Crystal record: BaNi2PAs (P4mm)

The starting structure is that of BaPd2As2 (P4/mmm), with Pd replaced by Ni and half of the As replaced by P in one ordered arrangement.

How was it computed?
The geometry is from PBE (VASP, 450 eV cutoff) under symmetry constraints. Values from the machine-learned potential MACE-MPA-0 follow a separate relaxation.

Computing times, on virtual CPUs of a shared server
Method | k-points | One run
PBE (VASP) | 10×10×6 | 2 min on 2 CPUs
MACE-MPA-0 | n/a | under 1 s on 1 CPU
One run is the wall time to compute the 5-atom cell from scratch, at fixed geometry with those k-points, plus any analysis of its bands, orbitals and charges, which differs between methods.

The density of states is a broadened average over interpolated bands, and can be 20% or more from the value at the Fermi level itself. The formation energy's elemental references include orthorhombic P. The spins were started parallel, and another order may lie lower. The k-mesh alone can make changes of about 3% in the density of states, so its trend here is hardly resolved.

Where are the atoms?
The crystal is tetragonal (P4mm). Its primitive cell in extended XYZ format, in Å:
5
Lattice="2.8041 0 2.8041 2.8041 0 -2.8041 0 6.1897 0" pbc="T T T"
P 2.804 1.878 0
Ni 1.402 3.002 1.402
Ni 1.402 3.002 -1.402
As 2.804 4.415 0
Ba 0 0.081 0

What is known of its stability?
At 0 K, MACE-MPA-0 finds no imaginary vibration in a supercell of 40 atoms.

What does the calculation predict?
Property | PBE | MACE-MPA-0
Formation energy (eV/atom) | −0.638 | −0.653
Spin moment per atom (μB) | 0.09 | n/a
Volume per atom (Å³) | 19.47 | 19.34
Bulk modulus (GPa) | n/a | 82
Density of states at E_F (states/eV per atom) | 0.79 | n/a

It has no band gap in PBE, and the states at the Fermi level are mainly Ni d.